Relaxed structures from a DFT study of interstitial Mo in BeO (P63mc)

They can include metastable forms and reference structures, such as a clean host or a free molecule. Learned potentials proposed many of the starting structures, and made any amorphous part.

A periodic cell (Be52MoO52, charge -3, net moment 1 μB), relaxed in HSE06:
105
Lattice="6.7271 6.991 0 -2.6908 9.3213 0 4.0363 2.3303 8.741" pbc="T T T"
Be -0.023 1.563 0.037
Be 0.023 6.205 0.046
Be 5.421 6.193 0.025
Be 4.052 8.537 0.032
Be -1.274 8.591 0.039
Be 5.387 10.871 0.043
Be 1.396 13.121 0.05
Be 1.285 3.94 0.084
Be 2.788 6.075 0.053
Be 4.13 13.243 0.091
Be 1.673 8.271 0.245
Be -0.142 11.107 0.222
Be 1.288 10.05 1.308
O 1.31 3.895 1.722
O 4.046 3.867 1.716
O 2.756 6.148 1.702
O 0.016 6.19 1.707
O 5.409 6.203 1.685
O 4.052 8.513 1.706
O 6.702 8.542 1.694
O -1.309 8.569 1.685
O 2.739 10.858 1.682
O 5.382 10.862 1.705
O 4.095 13.223 1.743
O 1.417 8.368 1.797
O -0.113 10.963 1.815
Be 1.39 5.417 2.197
Be 4.088 5.396 2.237
Be 0.028 7.772 2.228
Be 5.39 7.754 2.231
Be 4 10.073 2.22
Be 6.72 10.089 2.234
Be 2.683 12.365 2.174
Be 5.402 12.409 2.231
Be 4.077 14.776 2.211
Be 2.686 3.125 2.285
Be 2.742 7.709 2.303
Be -1.35 10.121 2.258
O 1.445 5.391 3.788
O 0.003 7.776 3.832
O 2.645 12.374 3.793
O 4.053 14.78 3.826
O 2.696 3.114 3.912
O 4.09 5.417 3.884
O 2.723 7.718 3.921
O 5.394 7.755 3.884
O 8.056 7.791 3.868
O 4.021 10.053 3.853
O 6.739 10.082 3.861
O 5.407 12.409 3.884
O 1.326 10.059 4.038
Be 6.876 13.213 4.241
Be 3.946 13.196 4.258
Be 1.355 3.865 4.416
Be 4.046 3.858 4.409
Be 2.741 6.179 4.434
Be 5.424 6.2 4.448
Be 4.042 8.515 4.43
Be 6.737 8.539 4.437
Be 1.339 8.556 4.445
Be 0.035 10.846 4.412
Be 2.64 10.817 4.377
Be 5.368 10.807 4.395
Be 5.401 15.572 4.387
O 7.046 13.183 5.748
O 3.823 13.181 5.785
O 5.352 10.665 5.949
O 5.414 15.71 5.942
O 4.006 3.876 6.049
Be 5.509 12.908 5.984
O 2.764 6.174 6.065
O 5.409 6.211 6.075
O 1.366 8.515 6.115
O 4.028 8.477 6.061
O 6.732 8.539 6.072
O 9.43 8.572 6.097
O 2.68 10.837 6.054
O 8.076 10.837 6.055
Be 2.66 12.403 6.535
Be 2.69 3.1 6.603
Be 4.088 5.427 6.601
Be 2.689 7.728 6.608
Be 5.405 7.742 6.601
Be 8.094 7.797 6.582
Be 4.019 10.033 6.558
Be 1.354 10.071 6.591
Be 6.696 10.111 6.631
Be 8.107 12.386 6.567
Be 4.2 14.685 6.683
Be 6.671 14.724 6.695
O 5.449 13.871 7.104
Mo 4.912 12.022 7.79
O 8.15 7.689 8.246
O 4.035 10.016 8.23
O 8.163 12.413 8.218
O 2.608 12.467 8.215
O 4.033 5.447 8.261
O 2.743 7.752 8.27
O 5.388 7.783 8.264
O 6.912 9.873 8.281
O 9.436 10.091 8.255
O 8.131 17.115 8.268
O 6.611 5.603 8.372
O 6.902 14.838 8.404
Be 6.709 13.148 8.738

A periodic cell (Be52MoO52, charge -4), relaxed in HSE06:
105
Lattice="6.7271 6.991 0 -2.6908 9.3213 0 4.0363 2.3303 8.741" pbc="T T T"
Be -0.016 1.548 0.042
Be 2.782 6.099 0.037
Be 0.011 6.216 0.031
Be 5.402 6.179 0.032
Be -1.319 8.554 0.042
Be 1.386 13.13 0.03
Be 1.317 3.945 0.062
Be 4.103 8.521 0.068
Be 5.429 10.873 0.068
Be 4.091 13.207 0.067
Be 1.71 8.354 0.236
Be -0.142 11.119 0.201
Be 1.262 10.065 1.275
O 2.733 10.848 1.645
O 1.323 3.888 1.705
O 4.048 3.855 1.705
O 2.756 6.14 1.707
O 0.01 6.189 1.698
O 5.408 6.191 1.696
O 4.065 8.507 1.721
O 6.703 8.536 1.691
O -1.32 8.552 1.685
O 5.394 10.866 1.72
O 4.082 13.202 1.726
O 1.428 8.366 1.784
O -0.109 10.958 1.791
Be 1.387 5.411 2.193
Be 4.084 5.384 2.241
Be 5.395 7.745 2.248
Be 0.035 7.771 2.214
Be -1.352 10.113 2.25
Be 3.993 10.07 2.212
Be 6.729 10.085 2.242
Be 2.684 12.35 2.178
Be 4.071 14.751 2.231
Be 2.689 3.121 2.283
Be 2.742 7.698 2.301
Be 5.399 12.413 2.256
O 1.433 5.377 3.778
O 0.006 7.779 3.811
O 8.054 7.792 3.843
O 3.993 10.045 3.825
O 2.651 12.36 3.79
O 4.063 14.765 3.844
O 2.689 3.109 3.903
O 4.088 5.402 3.884
O 2.716 7.707 3.918
O 5.385 7.743 3.876
O 6.739 10.079 3.852
O 5.415 12.416 3.909
O 1.311 10.062 4.019
Be 6.862 13.23 4.252
Be 4.045 3.848 4.425
Be 1.337 3.856 4.429
Be 2.74 6.171 4.44
Be 4.04 8.509 4.426
Be 1.338 8.562 4.445
Be 0.019 10.842 4.414
Be 2.625 10.818 4.372
Be 5.349 10.798 4.383
Be 3.962 13.178 4.38
Be 5.413 15.577 4.382
Be 5.43 6.191 4.458
Be 6.73 8.536 4.476
O 7.297 13.326 5.728
O 3.577 13.246 5.84
O 5.269 10.571 5.884
O 5.495 15.739 5.916
O 6.725 8.446 6.039
O 4.01 8.457 6.05
O 2.638 10.843 6.046
O 3.904 3.872 6.066
O 2.849 6.183 6.079
O 5.41 6.22 6.073
O 1.394 8.561 6.111
O 9.412 8.589 6.091
O 8.061 10.884 6.059
Be 6.146 12.695 6.353
Be 3.977 10.003 6.533
Be 2.543 12.396 6.536
Be 4.126 5.418 6.606
Be 2.696 7.733 6.604
Be 5.43 7.761 6.578
Be 8.056 7.812 6.558
Be 1.328 10.084 6.586
Be 9.347 10.088 6.61
Be 8.245 12.4 6.593
Be 4.131 14.577 6.603
Be 6.638 14.784 6.636
Be 6.531 10.68 6.873
O 5.424 13.82 6.896
Mo 4.856 12.041 7.73
O 3.955 10.014 8.194
O 2.597 12.432 8.223
O 4.07 5.436 8.275
O 6.639 5.59 8.33
O 2.731 7.741 8.273
O 8.136 7.694 8.251
O 5.385 7.797 8.267
O 6.936 9.907 8.339
O 9.443 10.073 8.271
O 8.24 12.397 8.262
O 6.854 14.803 8.339
O 8.091 17.091 8.271
Be 6.716 13.086 8.681

A periodic cell (Be52MoO52, charge -2, net moment 2 μB), relaxed in HSE06:
105
Lattice="6.7271 6.991 0 -2.6908 9.3213 0 4.0363 2.3303 8.741" pbc="T T T"
Be 1.352 3.919 0.01
Be 5.434 6.184 0.043
Be 2.723 10.84 0.004
Be 4.052 13.203 0.008
Be 1.422 13.061 0.244
O 1.365 3.886 1.633
O 0.005 6.214 1.629
O -1.329 8.525 1.605
O 1.341 8.546 1.629
O 4.032 8.558 1.611
O 0.041 10.889 1.599
O 2.724 10.868 1.64
O 5.379 10.894 1.612
O 5.432 6.223 1.678
O 6.743 8.553 1.652
O 4.039 13.211 1.657
O 2.708 6.213 1.767
O 1.375 13.125 1.79
Be 5.358 7.764 2.138
Be -1.285 10.084 2.146
Be 6.73 10.135 2.134
Be 2.684 3.097 2.203
Be 1.389 5.462 2.17
Be 4.027 5.453 2.185
Be 2.688 7.731 2.165
Be 0.017 7.756 2.165
Be 1.386 10.081 2.157
Be 4.056 10.093 2.174
Be 2.73 12.401 2.245
Be 5.397 12.446 2.169
Be 4.056 14.773 2.185
O 5.216 7.753 3.719
O 6.654 10.233 3.729
O 5.715 16.976 3.67
O 2.702 3.129 3.802
O 1.339 5.422 3.829
O 0.025 7.717 3.81
O 2.636 7.761 3.812
O 1.482 10.084 3.777
O 4.06 10.131 3.809
O 5.366 12.49 3.814
O 4.045 14.785 3.822
O 4.048 5.434 3.853
O 2.714 12.437 3.865
Be 2.68 6.214 4.342
Be 6.211 8.816 4.284
Be 0.19 10.9 4.254
Be 5.425 15.519 4.306
Be 1.328 3.861 4.365
Be 4.035 3.907 4.386
Be 5.375 6.258 4.354
Be 1.336 8.535 4.358
Be 3.91 8.561 4.411
Be 2.744 10.883 4.391
Be 5.348 10.974 4.386
Be 4.034 13.24 4.375
Be 6.748 13.19 4.363
Mo 7.693 8.204 5.671
O 5.849 8.907 5.756
O 0.314 10.988 5.856
O 4.03 3.93 6.033
O 2.671 6.233 6.013
O 5.338 6.18 6.001
O 1.239 8.539 6.014
O 3.673 8.651 5.954
O 2.728 10.927 6.023
O 8.096 10.953 5.988
O 5.327 11.055 6.003
O 3.989 13.211 6.019
O 6.755 13.178 6.02
O 5.407 15.262 6.061
Be 2.665 3.076 6.541
Be 4.005 5.46 6.543
Be 2.602 7.784 6.544
Be 1.401 10.102 6.522
Be 4.044 10.094 6.503
Be 6.718 10.104 6.549
Be 2.663 12.438 6.542
Be 8.087 12.433 6.537
Be 3.973 14.705 6.512
Be 5.686 7.642 6.644
Be 5.367 12.487 6.558
Be 6.757 14.674 6.573
Be 7.819 7.053 7.233
O 4.042 5.443 8.209
O 6.758 5.467 8.216
O 2.674 7.768 8.209
O 5.352 7.769 8.22
Be 6.896 8.555 8.153
O 4.052 10.104 8.183
O 9.425 10.07 8.215
O 6.708 10.177 8.209
O 2.696 12.441 8.204
O 8.095 12.424 8.193
O 5.386 12.456 8.209
O 8.103 17.078 8.191
O 6.757 14.71 8.252
O 8.202 7.58 8.601
Be 4.038 3.884 8.737
Be 4.049 8.553 8.706
Be 2.714 10.865 8.708
Be 5.376 10.877 8.731
Be 8.07 10.869 8.721
Be 4.048 13.208 8.724
Be 9.421 13.217 8.722

A periodic cell (Be52MoO52, charge -1, net moment 3 μB), relaxed in HSE06:
105
Lattice="6.7271 6.991 0 -2.6908 9.3213 0 4.0363 2.3303 8.741" pbc="T T T"
Be 1.334 3.9 0.01
Be 5.428 6.196 0.022
Be 1.468 13.089 0.249
O 1.365 3.881 1.632
O 0 6.21 1.626
O -1.329 8.525 1.598
O 1.348 8.548 1.614
O 4.036 8.551 1.613
O 0.038 10.894 1.594
O 2.724 10.872 1.631
O 5.381 10.89 1.61
O 4.037 13.212 1.647
O 2.688 6.224 1.659
O 5.421 6.232 1.672
O 6.748 8.551 1.65
O 1.377 13.143 1.782
Be 1.387 10.088 2.144
Be 6.725 10.125 2.142
Be 2.684 3.094 2.199
Be 1.352 5.443 2.174
Be 4.05 5.45 2.182
Be 0.016 7.756 2.153
Be 2.689 7.768 2.165
Be 5.377 7.777 2.157
Be -1.289 10.077 2.153
Be 4.058 10.095 2.169
Be 2.735 12.4 2.238
Be 5.389 12.444 2.163
Be 4.055 14.772 2.174
O 6.661 10.236 3.743
O 5.695 16.941 3.692
O 2.699 3.12 3.798
O 1.354 5.419 3.813
O 4.036 5.448 3.82
O 0.046 7.702 3.792
O 2.655 7.75 3.792
O 5.263 7.78 3.757
O 1.478 10.077 3.765
O 4.06 10.128 3.808
O 5.367 12.488 3.805
O 4.038 14.779 3.811
O 2.708 12.433 3.852
Be 0.193 10.888 4.244
Be 5.37 6.264 4.342
Be 1.346 8.531 4.344
Be 5.444 15.466 4.291
Be 1.33 3.854 4.363
Be 4.037 3.907 4.364
Be 2.682 6.213 4.35
Be 3.932 8.558 4.399
Be 6.271 8.833 4.354
Be 2.742 10.878 4.383
Be 5.344 10.979 4.372
Be 4.029 13.232 4.355
Be 6.753 13.184 4.354
Mo 7.762 8.152 5.732
O 5.951 8.959 5.857
O 0.333 11.007 5.864
O 4.038 3.943 6.012
O 2.664 6.223 6.004
O 5.317 6.192 5.978
O 1.263 8.543 5.997
O 3.738 8.617 5.955
O 2.737 10.911 6.016
O 8.074 10.921 6.003
O 5.318 11.075 6.004
O 3.98 13.205 5.999
O 6.762 13.177 6.01
O 5.407 15.24 6.004
Be 3.951 14.702 6.426
Be 2.719 3.115 6.523
Be 4.003 5.466 6.534
Be 2.619 7.779 6.532
Be 1.41 10.098 6.521
Be 4.041 10.086 6.503
Be 2.667 12.431 6.531
Be 8.083 12.426 6.535
Be 5.363 12.514 6.547
Be 6.624 10.209 6.552
Be 6.762 14.687 6.55
Be 5.681 7.662 6.663
Be 7.629 6.935 7.306
O 4.044 5.441 8.201
O 6.785 5.517 8.178
O 2.673 7.764 8.198
O 4.052 10.101 8.179
O 6.72 10.113 8.204
O 9.429 10.074 8.195
O 8.089 12.416 8.189
O 2.704 12.45 8.193
O 5.392 12.459 8.199
O 6.756 14.728 8.238
O 8.096 17.082 8.186
O 5.351 7.764 8.26
O 8.155 7.626 8.57
Be 4.043 3.883 8.734
Be 6.746 8.539 8.728
Be 4.021 8.551 8.707
Be 2.712 10.871 8.703
Be 5.377 10.879 8.717
Be 8.079 10.863 8.712
Be 4.056 13.214 8.712
Be 6.762 13.179 8.737
Be 9.418 13.212 8.719
Be 8.092 15.538 8.738

A periodic cell (Be52MoO52, charge +6), relaxed in DD-RSH-CAM:
105
Lattice="6.7271 6.991 0 -2.6908 9.3213 0 4.0363 2.3303 8.741" pbc="T T T"
Be -0.002 6.214 0.017
Be 2.725 6.203 0.029
Be 5.378 6.212 0.025
Be 4.007 8.522 0.03
Be 5.381 10.877 0.02
Be -1.374 8.344 0.101
Be 1.39 8.331 0.105
Be 2.885 10.911 0.112
Be 1.511 13.314 0.1
Be 1.301 2.347 1.388
O -0.101 10.911 1.616
O 1.343 3.818 1.671
O 0.013 6.181 1.688
O 2.703 6.189 1.678
O 5.41 6.225 1.696
O -1.354 8.469 1.72
O 1.349 8.508 1.696
O 4.042 8.533 1.678
O 6.762 8.592 1.674
O 2.694 10.875 1.72
O 5.351 10.896 1.697
O 1.413 13.217 1.717
O 4.044 13.191 2.104
Be 1.376 5.494 2.244
Be 4.052 5.479 2.226
Be 0.035 7.716 2.24
Be 2.714 7.739 2.24
Be 5.315 7.744 2.246
Be 4.025 10.058 2.229
Be 5.434 12.412 2.169
Be 4.01 14.785 2.218
Be 2.847 3.224 2.336
Be -1.34 9.894 2.335
Be 1.431 10.007 2.253
Be 2.672 12.382 2.254
Be 6.541 10.184 2.367
O 1.373 5.418 3.846
O 4.029 5.449 3.846
O 5.392 7.772 3.848
O 1.339 10.069 3.841
O 4.035 10.056 3.845
Be 4.059 13.192 3.762
O 2.696 3.11 3.87
O 8.096 7.748 3.868
O 0.039 7.756 3.853
O 2.699 7.753 3.874
O 6.721 10.077 3.89
O 2.68 12.405 4.054
O 5.411 12.397 4.074
O 4.046 14.77 4.066
Be 1.336 3.886 4.43
Be 3.95 3.958 4.396
Be 2.693 6.219 4.406
Be 5.284 6.274 4.371
Be 1.377 8.52 4.411
Be 4.035 8.514 4.403
Be 6.733 8.517 4.431
Be 2.695 10.734 4.369
Be 5.358 10.733 4.409
Be 0.019 10.869 4.415
Be 6.848 13.241 4.368
Be 5.509 15.56 4.397
Be 2.615 12.365 5.779
Be 5.482 12.362 5.773
Be 4.041 14.842 5.782
O 4.017 3.892 6.019
O 5.364 6.224 6.014
O 4.047 8.534 6.043
O 6.747 8.521 6.049
O 9.431 8.539 6.038
O 2.698 10.829 6.004
O 5.379 10.828 6.025
O 8.068 10.867 6.049
O 6.769 13.204 6.009
O 5.42 15.531 6.019
O 2.703 6.193 6.052
O 1.358 8.532 6.086
O 4.05 13.182 6.27
Be 4.038 5.437 6.53
Be 2.733 7.736 6.533
Be 1.342 10.11 6.544
Be 6.733 14.732 6.523
Be 2.664 3.085 6.56
Be 5.396 7.788 6.556
Be 8.087 7.769 6.582
Be 4.041 10.066 6.562
Be 6.744 10.074 6.583
Be 8.093 12.405 6.582
Mo 4.085 13.162 8.129
O 2.707 7.752 8.24
O 5.376 7.808 8.224
O 8.1 7.758 8.247
O 4.031 10.112 8.25
O 6.736 10.061 8.236
O 9.379 10.074 8.224
O 6.732 14.724 8.247
O 8.069 17.053 8.244
O 4.084 5.414 8.252
O 8.117 12.42 8.253
O 6.747 5.555 8.351
O 2.575 12.34 8.352
O 5.543 12.334 8.38
Be 8.089 15.506 8.382
Be 3.828 3.902 8.715
Be 5.275 6.377 8.713

A periodic cell (Be52MoO52, charge +5, net moment 1 μB), relaxed in DD-RSH-CAM:
105
Lattice="6.7271 6.991 0 -2.6908 9.3213 0 4.0363 2.3303 8.741" pbc="T T T"
Be 5.496 6.303 0.025
Be -0.055 10.716 0.026
Be 2.761 10.627 0.075
Be 4.275 13.229 0.071
Be 2.547 4.738 1.232
O 3.845 3.977 1.501
O 1.36 3.921 1.627
O 2.671 6.174 1.63
O 5.413 6.218 1.645
O 4.044 8.513 1.641
O 6.736 8.553 1.639
O -0.006 10.833 1.643
O 5.386 10.86 1.647
O -0.029 6.238 1.677
O -1.344 8.527 1.691
O 1.345 8.526 1.659
O 2.706 10.824 1.671
O 4.056 13.184 1.673
Be 0.005 7.781 2.132
Be 2.703 7.83 2.204
Be 5.398 7.789 2.192
Be 4.071 10.043 2.213
Be -1.374 10.096 2.166
Be 1.353 10.065 2.208
Be 6.655 10.058 2.211
Be 5.387 12.39 2.21
Be 4.036 14.735 2.186
Be 2.635 2.93 2.278
Be 4.153 5.563 2.279
Be 2.909 12.268 2.275
Be 1.156 5.54 2.351
O 2.696 3.085 3.821
O 4.042 5.429 3.822
O 2.705 7.751 3.81
O 5.388 7.758 3.823
O 8.07 7.766 3.83
O 1.358 10.091 3.821
O 4.042 10.073 3.837
O 6.732 10.092 3.819
O 2.696 12.406 3.81
O 5.371 12.397 3.826
O 4.026 14.745 3.837
O 1.328 5.431 3.863
O -0.021 7.766 4.004
Be 5.342 15.55 4.019
Be 1.441 8.584 4.337
Be 6.705 8.554 4.339
Be 1.342 3.854 4.388
Be 4.046 3.865 4.367
Be 2.691 6.218 4.389
Be 5.369 6.229 4.359
Be 4.053 8.535 4.372
Be 2.706 10.845 4.384
Be 5.37 10.845 4.375
Be 0.031 10.856 4.361
Be 6.689 13.095 4.38
Be 4.038 13.168 4.359
Be 6.783 14.724 5.829
O 4.043 3.869 5.995
O 2.68 6.206 6.009
O 5.358 6.212 5.996
O 1.381 8.542 5.978
O 4.052 8.528 6.024
O 9.44 8.539 5.989
O 6.718 8.557 5.994
O 2.693 10.849 6.02
O 5.375 10.873 6.015
O 8.082 10.86 6.008
O 4.025 13.17 5.991
O 6.716 13.171 5.993
O 5.384 15.521 6.292
Be 8.077 7.914 6.396
Be 3.895 14.664 6.397
Be 2.709 3.116 6.532
Be 3.99 5.408 6.508
Be 2.719 7.747 6.544
Be 5.381 7.768 6.482
Be 1.367 10.081 6.525
Be 4.042 10.083 6.541
Be 6.719 10.14 6.51
Be 2.67 12.383 6.534
Be 5.373 12.404 6.531
Be 8.084 12.407 6.543
O 6.568 5.324 8.149
O 3.987 5.398 8.17
O 2.78 7.748 8.217
O 5.462 7.726 8.249
O 8.086 7.939 8.151
O 4.049 10.08 8.221
O 9.444 10.089 8.193
O 6.718 10.158 8.18
O 2.672 12.372 8.206
O 8.102 12.368 8.201
O 5.384 12.457 8.217
O 8.065 17.033 8.219
O 7.021 14.577 8.346
Mo 5.571 15.421 8.268
Be 5.201 6.173 8.628
Be 6.68 8.713 8.628
Be 4.031 3.864 8.725
Be 4.066 8.548 8.738
Be 2.703 10.848 8.728
Be 5.366 10.873 8.73
Be 8.117 10.853 8.728
Be 9.407 13.173 8.736

A periodic cell (Be52MoO52, charge +4, net moment 2 μB), relaxed in DD-RSH-CAM:
105
Lattice="6.7271 6.991 0 -2.6908 9.3213 0 4.0363 2.3303 8.741" pbc="T T T"
Be -0.014 6.223 0.009
Be 2.726 6.202 0.01
Be 5.384 6.202 0.008
Be -1.409 8.386 0.039
Be 1.418 8.383 0.045
Be 4.028 8.521 0.011
Be 2.863 10.863 0.044
Be 5.401 10.885 0.009
Be 4.042 13.166 0.011
Be 1.457 13.302 0.038
Be 1.297 2.354 1.439
O 1.348 3.824 1.66
O 4.082 3.898 1.671
O 0.011 6.194 1.666
O 2.699 6.192 1.664
O 5.4 6.225 1.669
O -1.351 8.487 1.67
O 1.348 8.53 1.66
O 4.042 8.535 1.665
O 6.771 8.576 1.658
O -0.103 10.921 1.683
O 2.68 10.856 1.665
O 5.347 10.892 1.672
O 4.035 13.188 1.678
Be 1.359 5.51 2.231
Be 4.059 5.469 2.214
Be 0.019 7.727 2.216
Be 2.709 7.743 2.216
Be 5.311 7.729 2.234
Be 4.019 10.074 2.216
Be 2.721 12.409 2.208
Be 5.379 12.445 2.198
Be 4.012 14.723 2.205
Be 2.861 3.241 2.345
Be -1.38 9.874 2.344
Be 1.453 10.011 2.261
Be 6.522 10.209 2.361
O 1.359 5.421 3.834
O 4.049 5.434 3.843
O 0.014 7.748 3.84
O 2.699 7.754 3.845
O 5.391 7.762 3.838
O 1.348 10.079 3.839
O 4.035 10.082 3.841
O 2.713 3.112 3.875
O 8.075 7.733 3.873
O 6.715 10.095 3.879
O 2.706 12.418 3.869
O 5.383 12.418 3.868
O 4.044 14.733 3.869
Be 4.048 13.189 4.225
Be 1.347 3.894 4.412
Be 4.053 3.905 4.395
Be 2.705 6.212 4.384
Be 5.375 6.217 4.365
Be 1.358 8.512 4.393
Be 4.03 8.533 4.387
Be 6.72 8.521 4.412
Be 2.698 10.839 4.374
Be 0.02 10.854 4.404
Be 5.353 10.85 4.402
Be 6.759 13.2 4.366
Be 5.417 15.497 4.398
O 4.026 3.885 6.02
O 2.717 6.203 6.031
O 5.38 6.227 6.01
O 1.353 8.519 6.034
O 4.037 8.541 6.029
O 6.742 8.522 6.032
O 9.431 8.532 6.027
O 2.683 10.833 6.009
O 5.39 10.83 6.017
O 8.073 10.864 6.033
O 6.779 13.19 6.003
O 5.417 15.529 6.018
O 4.06 13.18 6.273
Be 2.573 12.333 6.423
Be 5.55 12.327 6.418
Be 4.051 14.891 6.422
Be 2.661 3.084 6.539
Be 4.043 5.443 6.516
Be 5.376 7.801 6.538
Be 4.033 10.071 6.548
Be 6.758 14.737 6.548
Be 2.702 7.756 6.559
Be 8.097 7.772 6.559
Be 1.333 10.05 6.558
Be 6.751 10.057 6.562
Be 8.126 12.414 6.558
O 4.1 5.411 8.235
O 6.736 5.68 8.159
O 2.704 7.755 8.227
O 5.366 7.826 8.207
O 8.105 7.776 8.219
O 6.759 10.041 8.218
O 4.032 10.129 8.226
O 9.373 10.072 8.203
O 2.468 12.285 8.158
O 5.671 12.256 8.152
O 8.157 12.411 8.224
O 6.713 14.708 8.227
O 8.047 17.024 8.223
Mo 4.096 13.16 8.338
Be 3.872 3.864 8.663
Be 5.327 6.368 8.665

A periodic cell (Be52MoO52, charge +3, net moment 3 μB), relaxed in DD-RSH-CAM:
105
Lattice="6.7271 6.991 0 -2.6908 9.3213 0 4.0363 2.3303 8.741" pbc="T T T"
Be 1.366 3.898 0.024
Be 0.008 6.204 0.022
Be 2.686 6.229 0.021
Be 1.366 8.556 0.027
Be 4.004 8.583 0.038
Be 0.057 10.899 0.046
Be 2.703 10.877 0.028
Be 5.378 10.886 0.022
Be 1.356 13.198 0.025
Be 4.042 13.156 0.042
Mo 6.734 6.995 0.682
O 1.349 3.88 1.665
O 4.045 3.895 1.68
O 0.006 6.231 1.654
O 2.712 6.217 1.657
O 1.346 8.548 1.668
O 4.059 8.547 1.678
O 0 10.872 1.703
O 2.699 10.879 1.685
O 5.399 10.875 1.659
O 4.04 13.22 1.687
O 5.412 6.232 1.944
O 6.74 8.517 1.946
O -1.363 8.566 1.947
Be 2.693 3.126 2.194
Be 1.352 5.448 2.186
Be 4.028 5.446 2.223
Be 0.021 7.757 2.227
Be 2.692 7.765 2.194
Be 1.362 10.089 2.197
Be 4.058 10.109 2.197
Be 6.737 10.12 2.223
Be 2.695 12.43 2.193
Be 5.41 12.428 2.198
Be 5.293 7.829 2.433
Be -1.25 10.151 2.445
Be 4.044 14.653 2.433
O 1.352 5.449 3.833
O 2.7 7.773 3.836
O 5.398 12.431 3.844
O 2.708 3.111 3.895
O 4.03 5.437 3.892
O 0.022 7.753 3.874
O 1.358 10.104 3.896
O 4.048 10.102 3.862
O 6.738 10.124 3.866
O 2.698 12.428 3.896
O 5.361 7.791 3.978
O 8.111 7.788 4.008
O 4.046 14.727 3.979
Be 4.044 3.912 4.302
Be 2.723 10.865 4.281
Be 1.325 3.923 4.351
Be 2.675 6.229 4.362
Be 5.389 6.221 4.423
Be 1.355 8.502 4.356
Be 4.013 8.543 4.415
Be 6.714 8.589 4.423
Be 0.023 10.888 4.375
Be 5.411 10.894 4.367
Be 4.088 13.188 4.407
Be 6.742 13.202 4.385
Be 5.413 15.501 4.426
O 2.671 6.252 6.014
O 1.344 8.513 6.003
O 4.031 8.524 6.043
O 5.426 10.886 6.017
O 8.059 10.912 5.999
O 4.084 13.197 6.03
O 6.736 13.204 6.047
O 4.051 3.926 6.116
O 5.413 6.238 6.053
O 9.412 8.544 6.122
O 6.7 8.575 6.052
O 2.733 10.857 6.115
O 5.384 15.497 6.054
Be 2.621 3.176 6.365
Be 1.361 10.002 6.364
Be 2.781 12.468 6.366
Be 4.035 5.653 6.488
Be 7.895 7.665 6.491
Be 4.226 10.007 6.488
Be 2.679 7.773 6.58
Be 5.382 7.777 6.593
Be 6.744 10.124 6.579
Be 5.425 12.427 6.584
Be 8.066 12.459 6.571
Be 4.05 14.742 6.588
Be 6.728 14.73 6.583
Be 4.05 4.044 7.781
Be 9.297 8.476 7.778
Be 2.833 10.8 7.783
O 4.04 5.513 8.132
O 8.025 7.737 8.132
O 4.11 10.072 8.132
O 9.415 10.116 8.058
O 2.715 12.437 8.065
O 8.082 17.075 8.06
O 6.734 5.421 8.238
O 2.684 7.782 8.227
O 5.389 7.773 8.232
O 6.753 10.114 8.228
O 5.389 12.432 8.238
O 8.084 12.431 8.227
O 6.74 14.764 8.238

A periodic cell (Be52MoO52, charge +2, net moment 2 μB), relaxed in DD-RSH-CAM:
105
Lattice="6.7271 6.991 0 -2.6908 9.3213 0 4.0363 2.3303 8.741" pbc="T T T"
Be 1.349 3.897 0.022
Be -0.008 6.205 0.016
Be 2.667 6.226 0.014
Be 1.35 8.555 0.021
Be 3.986 8.575 0.021
Be 0.037 10.888 0.028
Be 2.687 10.881 0.023
Be 5.359 10.891 0.021
Be 1.337 13.198 0.019
Be 4.026 13.175 0.029
Mo 6.725 7.005 0.641
O -0.011 6.231 1.648
O 1.334 3.88 1.662
O 4.027 3.897 1.671
O 2.688 6.218 1.651
O 4.039 8.55 1.669
O 1.334 8.551 1.662
O -0.013 10.874 1.691
O 2.683 10.883 1.678
O 5.379 10.877 1.657
O 4.024 13.225 1.675
O 5.369 6.238 1.964
O 6.722 8.525 1.98
O -1.354 8.57 1.968
Be 2.679 3.121 2.19
Be 1.334 5.448 2.179
Be 4.018 5.452 2.224
Be -0.005 7.768 2.225
Be 2.679 7.766 2.186
Be 1.343 10.094 2.193
Be 4.038 10.108 2.191
Be 6.719 10.105 2.223
Be 2.68 12.439 2.191
Be 5.386 12.435 2.188
Be 5.287 7.813 2.416
Be -1.277 10.135 2.423
Be 4.028 14.698 2.382
O 1.335 5.449 3.826
O 2.685 7.77 3.832
O 5.381 12.434 3.835
O 2.687 3.108 3.881
O 4.002 5.431 3.893
O 0.015 7.748 3.877
O 1.342 10.104 3.887
O 4.03 10.103 3.858
O 6.717 10.133 3.869
O 2.682 12.427 3.879
O 5.339 7.79 3.979
O 8.097 7.788 4.006
O 4.028 14.731 3.962
Be 1.31 3.92 4.347
Be 4.025 3.907 4.331
Be 2.704 10.869 4.304
Be 2.661 6.223 4.363
Be 5.368 6.214 4.408
Be 1.341 8.505 4.354
Be 3.998 8.542 4.408
Be 6.698 8.586 4.404
Be 0.005 10.888 4.381
Be 5.391 10.897 4.362
Be 4.065 13.197 4.388
Be 6.727 13.202 4.379
Be 5.394 15.502 4.405
O 2.661 6.24 6.017
O 5.39 6.227 6.048
O 1.332 8.508 5.996
O 4.014 8.523 6.037
O 6.685 8.57 6.043
O 5.403 10.886 6.011
O 8.038 10.914 5.985
O 4.071 13.203 6.011
O 6.72 13.203 6.04
O 5.369 15.5 6.044
O 4.034 3.92 6.072
O 9.394 8.541 6.111
O 2.717 10.855 6.095
Be 2.615 3.188 6.38
Be 1.341 10.002 6.385
Be 2.753 12.488 6.385
Be 4.021 5.581 6.489
Be 7.908 7.68 6.475
Be 4.189 10.014 6.478
Be 2.668 7.764 6.575
Be 5.365 7.766 6.582
Be 6.726 10.119 6.566
Be 5.402 12.429 6.574
Be 8.051 12.455 6.565
Be 4.033 14.744 6.575
Be 6.712 14.733 6.573
Be 9.273 8.505 7.834
Be 2.822 10.819 7.819
Be 4.018 4.011 8.001
O 9.331 10.129 8.014
O 2.759 12.44 8.024
O 8.074 17.047 8.039
O 4.022 5.512 8.144
O 8.004 7.736 8.13
O 4.097 10.069 8.127
O 6.719 5.424 8.23
O 2.671 7.779 8.221
O 5.371 7.77 8.224
O 6.724 10.111 8.218
O 5.383 12.432 8.228
O 8.064 12.436 8.221
O 6.722 14.765 8.227
